Relaxed structures: NaNO2

Films of NaNO2 with (110) faces were cut to different thicknesses. Each has the bulk's composition, and bare surfaces. The in-plane lattice was held at the bulk's, and all atoms relaxed.

The (110) surface of NaNO2 (Imm2), 5.9 Å film, relaxed in r2SCAN (VASP):
8
Lattice="4.2166 0.0157 0 -0.651 4.1661 0 0 0 17.1338" pbc="T T F"
O 2.008 1.844 6.596
N 3.168 1.801 7.076
Na 0.664 3.7 7.201
O 3.477 0.68 7.599
O 0.608 3.126 9.535
Na 4.034 0.826 9.933
N 1.764 2.998 10.058
O 1.989 1.86 10.538

The (110) surface of NaNO2 (Imm2), 5.9 Å film, relaxed in PBEsol (GPAW):
8
Lattice="4.2539 -0.0004 0 -0.6728 4.2004 0 0 0 17.1338" pbc="T T F"
O 2.056 1.831 6.565
N 3.206 1.785 7.053
Na 0.667 3.7 7.172
O 3.516 0.668 7.571
O 0.596 3.158 9.563
Na 4.04 0.824 9.962
N 1.748 3.028 10.081
O 1.975 1.9 10.569

The (110) surface of NaNO2 (Imm2), 5.9 Å film, relaxed in PBE (SIESTA):
8
Lattice="4.3186 -0.0088 0 -0.6914 4.2629 0 0 0 17.1338" pbc="T T F"
O 2.09 1.831 6.538
N 3.268 1.794 7.032
Na 0.705 3.747 7.149
O 3.586 0.646 7.548
O 0.571 3.217 9.586
Na 4.089 0.861 9.985
N 1.755 3.084 10.102
O 1.978 1.926 10.596

The (110) surface of NaNO2 (Imm2), 8.9 Å film, relaxed in r2SCAN (VASP):
12
Lattice="4.2166 0.0157 0 -0.651 4.1661 0 0 0 20.1015" pbc="T T F"
O 2.005 1.859 6.621
N 3.161 1.817 7.114
Na 0.652 3.726 7.197
O 3.461 0.701 7.653
O 0.59 3.081 9.503
Na 4.03 0.784 10.051
N 1.729 3.014 10.051
O 1.974 1.901 10.599
O 4.038 0.209 12.449
Na 2.601 2.064 12.904
N 0.97 0.073 12.988
O 0.544 3.105 13.481

The (110) surface of NaNO2 (Imm2), 8.9 Å film, relaxed in PBEsol (GPAW):
12
Lattice="4.2539 -0.0004 0 -0.6728 4.2004 0 0 0 20.1015" pbc="T T F"
O 2.066 1.83 6.561
N 3.213 1.784 7.061
Na 0.666 3.708 7.143
O 3.516 0.673 7.592
O 0.606 3.102 9.498
Na 4.062 0.773 10.051
N 1.736 3.035 10.051
O 1.981 1.93 10.604
O 4.049 0.218 12.509
N 0.94 0.095 13.04
Na 2.57 2.084 12.958
O 0.494 3.171 13.54

The (110) surface of NaNO2 (Imm2), 8.9 Å film, relaxed in PBE (SIESTA):
12
Lattice="4.3186 -0.0088 0 -0.6914 4.2629 0 0 0 20.1015" pbc="T T F"
O 2.115 1.822 6.5
N 3.288 1.786 7.01
Na 0.713 3.745 7.093
O 3.596 0.644 7.544
O 0.601 3.137 9.487
Na 4.127 0.783 10.051
N 1.757 3.076 10.051
O 2 1.944 10.614
O 4.075 0.236 12.558
Na 2.582 2.151 13.008
N 0.932 0.122 13.091
O 0.462 3.232 13.601

The (110) surface of NaNO2 (Imm2), 11.9 Å film, relaxed in r2SCAN (VASP):
16
Lattice="4.2166 0.0157 0 -0.651 4.1661 0 0 0 23.0692" pbc="T T F"
O 2.002 1.864 6.631
N 3.156 1.824 7.13
Na 0.646 3.731 7.218
O 3.455 0.709 7.671
O 0.59 3.092 9.524
Na 4.017 0.806 10.06
N 1.724 3.026 10.085
O 1.957 1.921 10.653
O 4.02 0.162 12.416
N 0.932 0.091 12.985
Na 2.593 2.02 13.009
O 0.524 3.148 13.545
O 2.587 1.45 15.398
N 3.735 1.33 15.939
Na 1.147 3.304 15.851
O 3.957 0.198 16.438

The (110) surface of NaNO2 (Imm2), 11.9 Å film, relaxed in PBEsol (GPAW):
16
Lattice="4.2539 -0.0004 0 -0.6728 4.2004 0 0 0 23.0692" pbc="T T F"
O 2.062 1.832 6.556
N 3.207 1.788 7.057
Na 0.663 3.709 7.143
O 3.511 0.677 7.589
O 0.615 3.102 9.495
Na 4.058 0.784 10.031
N 1.74 3.038 10.061
O 1.976 1.942 10.632
O 4.067 0.159 12.437
N 0.933 0.099 13.008
Na 2.595 2.031 13.039
O 0.501 3.199 13.575
O 2.575 1.474 15.481
Na 1.093 3.342 15.926
N 3.721 1.35 16.012
O 3.946 0.226 16.514

The (110) surface of NaNO2 (Imm2), 11.9 Å film, relaxed in PBE (SIESTA):
16
Lattice="4.3186 -0.0088 0 -0.6914 4.2629 0 0 0 23.0692" pbc="T T F"
O 2.123 1.811 6.461
N 3.295 1.776 6.973
Na 0.72 3.734 7.058
O 3.604 0.635 7.507
O 0.628 3.125 9.451
Na 4.141 0.784 9.999
N 1.778 3.071 10.03
O 2.013 1.949 10.614
O 4.11 0.161 12.455
N 0.936 0.115 13.039
Na 2.623 2.078 13.07
O 0.481 3.251 13.618
O 2.561 1.524 15.563
Na 1.067 3.439 16.011
N 3.737 1.399 16.097
O 3.956 0.247 16.609

The (110) surface of NaNO2 (Imm2), 14.8 Å film, relaxed in r2SCAN (VASP):
20
Lattice="4.2166 0.0157 0 -0.651 4.1661 0 0 0 26.0369" pbc="T T F"
O 1.962 1.875 6.637
N 3.112 1.838 7.143
Na 0.599 3.739 7.218
O 3.412 0.724 7.685
O 0.577 3.11 9.529
Na 4.003 0.824 10.075
N 1.706 3.055 10.099
O 1.944 1.952 10.671
O 4.038 0.191 12.434
N 0.943 0.122 13.018
Na 2.598 2.063 13.018
O 0.522 3.189 13.603
O 2.592 1.399 15.366
N 3.718 1.339 15.937
Na 1.153 3.254 15.962
O 3.952 0.232 16.508
O 1.148 2.655 18.351
Na 0.353 0.338 18.819
N 2.295 2.535 18.894
O 2.513 1.405 19.4

The (110) surface of NaNO2 (Imm2), 14.8 Å film, relaxed in PBEsol (GPAW):
20
Lattice="4.2539 -0.0004 0 -0.6728 4.2004 0 0 0 26.0369" pbc="T T F"
O 2.061 1.833 6.548
N 3.207 1.788 7.05
Na 0.662 3.71 7.134
O 3.51 0.677 7.582
O 0.614 3.101 9.486
Na 4.059 0.783 10.027
N 1.738 3.04 10.054
O 1.975 1.943 10.624
O 4.076 0.157 12.434
N 0.937 0.102 13.018
Na 2.591 2.042 13.018
O 0.495 3.21 13.603
O 2.59 1.418 15.413
N 3.71 1.358 15.983
Na 1.115 3.292 16.01
O 3.949 0.258 16.551
O 1.097 2.734 18.455
Na 0.289 0.401 18.903
N 2.243 2.61 18.986
O 2.468 1.486 19.489

The (110) surface of NaNO2 (Imm2), 14.8 Å film, relaxed in PBE (SIESTA):
20
Lattice="4.3186 -0.0088 0 -0.6914 4.2629 0 0 0 26.0369" pbc="T T F"
O 2.146 1.816 6.439
N 3.319 1.779 6.948
Na 0.747 3.74 7.037
O 3.627 0.636 7.482
O 0.634 3.104 9.421
Na 4.148 0.758 9.97
N 1.786 3.046 9.996
O 2.019 1.924 10.58
O 4.125 0.137 12.421
N 0.947 0.097 13.018
Na 2.628 2.069 13.018
O 0.483 3.242 13.616
O 2.581 1.445 15.457
N 3.726 1.392 16.041
Na 1.093 3.362 16.067
O 3.965 0.264 16.616
O 1.055 2.829 18.554
Na 0.257 0.484 19
N 2.232 2.706 19.089
O 2.454 1.553 19.598
